Relaxed structures: MgPb4SSe4

Biaxial strain was applied to MgPb4SSe4 in the (001) plane. Positive strain is tensile. Indices refer to the conventional cell of the ordered crystal (I4/m). The atoms and the rest of the lattice relaxed, so that the only stress is the imposed one.

MgPb4SSe4 (I4/m), unstable to distortion according to a learned potential, relaxed in HSE06 (VASP):
{"group": "I4/m", "cell": {"a": 9.453, "c": 6.091}, "sites": [["Mg", "2b", 0, 0, 0.5], ["Pb", "8h", 0.0984, 0.7094, 0], ["S", "2a", 0, 0, 0], ["Se", "8h", 0.0935, 0.7258, 0.5]]}

MgPb4SSe4 (I4/m), unstable to distortion according to a learned potential, relaxed in PBEsol (GPAW):
{"group": "I4/m", "cell": {"a": 9.358, "c": 6.014}, "sites": [["Mg", "2b", 0, 0, 0.5], ["Pb", "8h", 0.0959, 0.708, 0], ["S", "2a", 0, 0, 0], ["Se", "8h", 0.0927, 0.723, 0.5]]}

MgPb4SSe4 (I4/m), unstable to distortion according to a learned potential, relaxed in SG4 (VASP):
{"group": "I4/m", "cell": {"a": 9.345, "c": 6.008}, "sites": [["Mg", "2b", 0, 0, 0.5], ["Pb", "8h", 0.0949, 0.7078, 0], ["S", "2a", 0, 0, 0], ["Se", "8h", 0.0927, 0.7235, 0.5]]}

MgPb4SSe4 (I4/m), -1% biaxial strain in the (001) plane, relaxed in HSE06 (VASP):
{"group": "I4/m", "cell": {"a": 9.359, "c": 6.105}, "sites": [["Mg", "2b", 0, 0, 0.5], ["Pb", "8h", 0.0967, 0.7085, 0], ["S", "2a", 0, 0, 0], ["Se", "8h", 0.0934, 0.7253, 0.5]]}

MgPb4SSe4 (I4/m), -1% biaxial strain in the (001) plane, relaxed in PBEsol (GPAW):
{"group": "I4/m", "cell": {"a": 9.265, "c": 6.028}, "sites": [["Mg", "2b", 0, 0, 0.5], ["Pb", "8h", 0.0947, 0.7074, 0], ["S", "2a", 0, 0, 0], ["Se", "8h", 0.0928, 0.7229, 0.5]]}

MgPb4SSe4 (I4/m), -1% biaxial strain in the (001) plane, relaxed in r2SCAN (VASP):
{"group": "I4/m", "cell": {"a": 9.376, "c": 6.11}, "sites": [["Mg", "2b", 0, 0, 0.5], ["Pb", "8h", 0.096, 0.7079, 0], ["S", "2a", 0, 0, 0], ["Se", "8h", 0.0933, 0.7256, 0.5]]}

MgPb4SSe4 (I4/m), -1% biaxial strain in the (001) plane, relaxed in SG4 (VASP):
{"group": "I4/m", "cell": {"a": 9.252, "c": 6.02}, "sites": [["Mg", "2b", 0, 0, 0.5], ["Pb", "8h", 0.0936, 0.7071, 0], ["S", "2a", 0, 0, 0], ["Se", "8h", 0.0928, 0.7235, 0.5]]}

MgPb4SSe4 (I4/m), -0.5% biaxial strain in the (001) plane, relaxed in HSE06 (VASP):
{"group": "I4/m", "cell": {"a": 9.406, "c": 6.098}, "sites": [["Mg", "2b", 0, 0, 0.5], ["Pb", "8h", 0.0975, 0.7089, 0], ["S", "2a", 0, 0, 0], ["Se", "8h", 0.0935, 0.7255, 0.5]]}

MgPb4SSe4 (I4/m), -0.5% biaxial strain in the (001) plane, relaxed in PBEsol (GPAW):
{"group": "I4/m", "cell": {"a": 9.312, "c": 6.021}, "sites": [["Mg", "2b", 0, 0, 0.5], ["Pb", "8h", 0.0953, 0.7077, 0], ["S", "2a", 0, 0, 0], ["Se", "8h", 0.0928, 0.7229, 0.5]]}

MgPb4SSe4 (I4/m), -0.5% biaxial strain in the (001) plane, relaxed in r2SCAN (VASP):
{"group": "I4/m", "cell": {"a": 9.423, "c": 6.102}, "sites": [["Mg", "2b", 0, 0, 0.5], ["Pb", "8h", 0.0968, 0.7084, 0], ["S", "2a", 0, 0, 0], ["Se", "8h", 0.0933, 0.7258, 0.5]]}

MgPb4SSe4 (I4/m), -0.5% biaxial strain in the (001) plane, relaxed in SG4 (VASP):
{"group": "I4/m", "cell": {"a": 9.299, "c": 6.014}, "sites": [["Mg", "2b", 0, 0, 0.5], ["Pb", "8h", 0.0942, 0.7074, 0], ["S", "2a", 0, 0, 0], ["Se", "8h", 0.0927, 0.7235, 0.5]]}

MgPb4SSe4 (I4/m), +0.5% biaxial strain in the (001) plane, relaxed in HSE06 (VASP):
{"group": "I4/m", "cell": {"a": 9.5, "c": 6.084}, "sites": [["Mg", "2b", 0, 0, 0.5], ["Pb", "8h", 0.0994, 0.7099, 0], ["S", "2a", 0, 0, 0], ["Se", "8h", 0.0936, 0.7262, 0.5]]}

MgPb4SSe4 (I4/m), +0.5% biaxial strain in the (001) plane, relaxed in PBEsol (GPAW):
{"group": "I4/m", "cell": {"a": 9.405, "c": 6.008}, "sites": [["Mg", "2b", 0, 0, 0.5], ["Pb", "8h", 0.0966, 0.7084, 0], ["S", "2a", 0, 0, 0], ["Se", "8h", 0.0927, 0.7231, 0.5]]}

MgPb4SSe4 (I4/m), +0.5% biaxial strain in the (001) plane, relaxed in r2SCAN (VASP):
{"group": "I4/m", "cell": {"a": 9.518, "c": 6.087}, "sites": [["Mg", "2b", 0, 0, 0.5], ["Pb", "8h", 0.0986, 0.7093, 0], ["S", "2a", 0, 0, 0], ["Se", "8h", 0.0933, 0.7263, 0.5]]}

MgPb4SSe4 (I4/m), +0.5% biaxial strain in the (001) plane, relaxed in SG4 (VASP):
{"group": "I4/m", "cell": {"a": 9.392, "c": 6.001}, "sites": [["Mg", "2b", 0, 0, 0.5], ["Pb", "8h", 0.0956, 0.7082, 0], ["S", "2a", 0, 0, 0], ["Se", "8h", 0.0926, 0.7236, 0.5]]}

MgPb4SSe4 (I4/m), +1% biaxial strain in the (001) plane, relaxed in HSE06 (VASP):
{"group": "I4/m", "cell": {"a": 9.548, "c": 6.077}, "sites": [["Mg", "2b", 0, 0, 0.5], ["Pb", "8h", 0.1005, 0.7105, 0], ["S", "2a", 0, 0, 0], ["Se", "8h", 0.0936, 0.7266, 0.5]]}

MgPb4SSe4 (I4/m), +1% biaxial strain in the (001) plane, relaxed in PBEsol (GPAW):
{"group": "I4/m", "cell": {"a": 9.452, "c": 6.001}, "sites": [["Mg", "2b", 0, 0, 0.5], ["Pb", "8h", 0.0974, 0.7088, 0], ["S", "2a", 0, 0, 0], ["Se", "8h", 0.0926, 0.7232, 0.5]]}

MgPb4SSe4 (I4/m), +1% biaxial strain in the (001) plane, relaxed in r2SCAN (VASP):
{"group": "I4/m", "cell": {"a": 9.565, "c": 6.08}, "sites": [["Mg", "2b", 0, 0, 0.5], ["Pb", "8h", 0.0996, 0.7098, 0], ["S", "2a", 0, 0, 0], ["Se", "8h", 0.0934, 0.7267, 0.5]]}

MgPb4SSe4 (I4/m), +1% biaxial strain in the (001) plane, relaxed in SG4 (VASP):
{"group": "I4/m", "cell": {"a": 9.439, "c": 5.995}, "sites": [["Mg", "2b", 0, 0, 0.5], ["Pb", "8h", 0.0964, 0.7086, 0], ["S", "2a", 0, 0, 0], ["Se", "8h", 0.0925, 0.7237, 0.5]]}

MgPb4SSe4 (I4/m), +1% biaxial strain in the (001) plane, other dimensions held, relaxed in HSE06 (VASP):
{"group": "I4/m", "cell": {"a": 9.548, "c": 6.091}, "sites": [["Mg", "2b", 0, 0, 0.5], ["Pb", "8h", 0.1007, 0.7106, 0], ["S", "2a", 0, 0, 0], ["Se", "8h", 0.0936, 0.7267, 0.5]]}

MgPb4SSe4 (I4/m), +1% biaxial strain in the (001) plane, other dimensions held, relaxed in PBEsol (GPAW):
{"group": "I4/m", "cell": {"a": 9.452, "c": 6.014}, "sites": [["Mg", "2b", 0, 0, 0.5], ["Pb", "8h", 0.0975, 0.7089, 0], ["S", "2a", 0, 0, 0], ["Se", "8h", 0.0926, 0.7232, 0.5]]}

MgPb4SSe4 (I4/m), +1% biaxial strain in the (001) plane, other dimensions held, relaxed in r2SCAN (VASP):
{"group": "I4/m", "cell": {"a": 9.565, "c": 6.096}, "sites": [["Mg", "2b", 0, 0, 0.5], ["Pb", "8h", 0.0998, 0.71, 0], ["S", "2a", 0, 0, 0], ["Se", "8h", 0.0933, 0.7266, 0.5]]}

MgPb4SSe4 (I4/m), +1% biaxial strain in the (001) plane, other dimensions held, relaxed in SG4 (VASP):
{"group": "I4/m", "cell": {"a": 9.439, "c": 6.008}, "sites": [["Mg", "2b", 0, 0, 0.5], ["Pb", "8h", 0.0964, 0.7086, 0], ["S", "2a", 0, 0, 0], ["Se", "8h", 0.0926, 0.7237, 0.5]]}
